Orthorhombic Sr2CdWO6 from first principles

This crystal was modelled from Sr2CdWO6 (I4/m) by relaxing it anew from a structure of space group Pmm2.

Structure relaxed by r2SCAN in our DFT code. Also run on that structure: the hybrid HSE06 (our DFT code). Relaxed separately: PBEsol (our DFT code).

Computing times, on virtual CPUs of a shared Intel Xeon (Granite Rapids) server
Method | k-points | One run
r2SCAN (our DFT code) | 4×3×4 | 1.9 min on 1 CPU
r2SCAN (VASP) | 4×3×4 | not given
PBEsol (our DFT code) | 4×3×4 | 89 s on 1 CPU
r2SCAN+D3(BJ)-ATM (our DFT code) | 4×3×4 | 2.2 min on 1 CPU
HSE06 (our DFT code) | 2×2×2 | 4 min on 2 CPUs
One run is the wall time to compute the 20-atom cell from scratch, at fixed geometry with those k-points, plus any analysis of its bands, orbitals and charges, which differs between methods.

The cell relaxed into a higher symmetry, space group 44. A machine-learned potential finds that this structure, once disturbed, distorts and gains at least 78 meV per atom. Spin-orbit coupling is left out of the properties listed below, though the crystal holds W.

Property | r2SCAN | HSE06 | PBEsol
Band gap (eV) | 3.40 | 4.47 | 2.90
Formation energy (eV/atom) | −2.567 | n/a | −2.386
Volume per atom (Å³) | 13.95 | n/a | 13.89
Harmonic-mean hole mass (m_e) | n/a | n/a | 0.70

In r2SCAN the valence edge is mainly O p; the conduction edge is mainly W d.

At 0 K, PBEsol finds it unstable, with imaginary vibration at the zone centre (down to 179i cm⁻¹). In r2SCAN another structure, of space group I4/m, lies 52 meV/atom lower.

The crystal is orthorhombic (Imm2). Its 20-atom cell in extended XYZ format, in Å:
20
Lattice="5.8124 0 0 0 8.223 0 0 0 5.8372" pbc="T T T"
O 1.533 4.111 1.72
O 1.583 4.111 4.42
O 0 1.906 0.168
O 0 6.316 0.168
O 2.906 6.018 3.086
O 1.323 0 1.502
O 4.28 4.111 1.72
O 4.489 0 1.502
O 4.439 0 4.638
O 4.229 4.111 4.42
O 2.906 2.205 3.086
O 1.374 0 4.638
Sr 0 2.056 2.904
Sr 2.906 2.056 5.823
Sr 0 6.167 2.904
Sr 2.906 6.167 5.823
Cd 2.906 0 3.005
Cd 0 4.111 0.087
W 0 0 0.11
W 2.906 4.111 3.029